Tetragonal In6AlN7 from first principles

This crystal was built from In6AlP7 (I-4m2; itself made from InP by substitution) by replacing P by N.

Method
Structure relaxed by LDA in the program VASP. Also run on that structure: r2SCAN+D3(BJ) (VASP). Relaxed separately: the machine-learned potential PET-OMAD-S.

Computing times, on virtual CPUs of a shared server
Method | k-points | One run
LDA (VASP) | 7×7×7 | 2.6 min on 4 CPUs
r2SCAN+D3(BJ) (VASP) | 7×7×7 | 7.5 min on 6 CPUs
PET-OMAD-S | n/a | under 1 s on 1 CPU
One run is the wall time to compute the 14-atom cell from scratch, at fixed geometry with those k-points, plus any analysis of its bands, orbitals and charges, which differs between methods.

Structure
data_In6AlN7
_symmetry_space_group_name_H-M 'I-4m2'
_symmetry_Int_Tables_number 119
_cell_length_a 3.433
_cell_length_b 3.433
_cell_length_c 34.048
_cell_angle_alpha 90
_cell_angle_beta 90
_cell_angle_gamma 90
loop_
_atom_site_label
_atom_site_fract_x
_atom_site_fract_y
_atom_site_fract_z
Al1 0 0 0.5
N1 0.5 0 0.1756
N2 0 0.5 0.1012
N3 0.5 0 0.0264
N4 0 0.5 0.25
In1 0 0 0.2128
In2 0 0 0.3616
In3 0 0 0.0639

Al has 4 N at 1.94 Å; In has 4 N at 2.13 to 2.14 Å.

Properties
Band gap (eV): LDA gives 0.02, r2SCAN+D3(BJ) gives 0.34
Formation energy (eV/atom): LDA gives −0.378, PET-OMAD-S gives −0.190
Volume per atom (Å³): LDA gives 14.33, PET-OMAD-S gives 14.70
Bulk modulus (GPa): PET-OMAD-S gives 139

The LDA gap is so narrow that the bands may be crossed or inverted.

Stability
At 0 K, PET-OMAD-S finds no imaginary vibration in a supercell of 56 atoms.